Relaxed structures: MoCrS4

In MoCrS4, every Mo atom was replaced by Ti, V, W or Re. Each began in the structure of MoCrS4, and the atoms and the lattice relaxed within its symmetry.

VCrS4 (P-6m2), spin-polarized, relaxed in rVV10:
{"group": "P-6m2", "cell": {"a": 3.145, "c": 12.084}, "sites": [["Cr", "1e", "2/3", "1/3", 0], ["S", "2h", "1/3", "2/3", 0.1208], ["S", "2i", "2/3", "1/3", 0.3751], ["V", "1d", "1/3", "2/3", 0.5]]}

WCrS4 (P-6m2), relaxed in rVV10:
{"group": "P-6m2", "cell": {"a": 3.156, "c": 12.314}, "sites": [["Cr", "1e", "2/3", "1/3", 0], ["S", "2h", "1/3", "2/3", 0.1184], ["S", "2i", "2/3", "1/3", 0.3696], ["W", "1d", "1/3", "2/3", 0.5]]}

VCrS4 (P-6m2), held on the lattice of MoCrS4, spin-polarized, relaxed in rVV10:
{"group": "P-6m2", "cell": {"a": 3.154, "c": 12.29}, "sites": [["Cr", "1e", "2/3", "1/3", 0], ["S", "2h", "1/3", "2/3", 0.1188], ["S", "2i", "2/3", "1/3", 0.3771], ["V", "1d", "1/3", "2/3", 0.5]]}
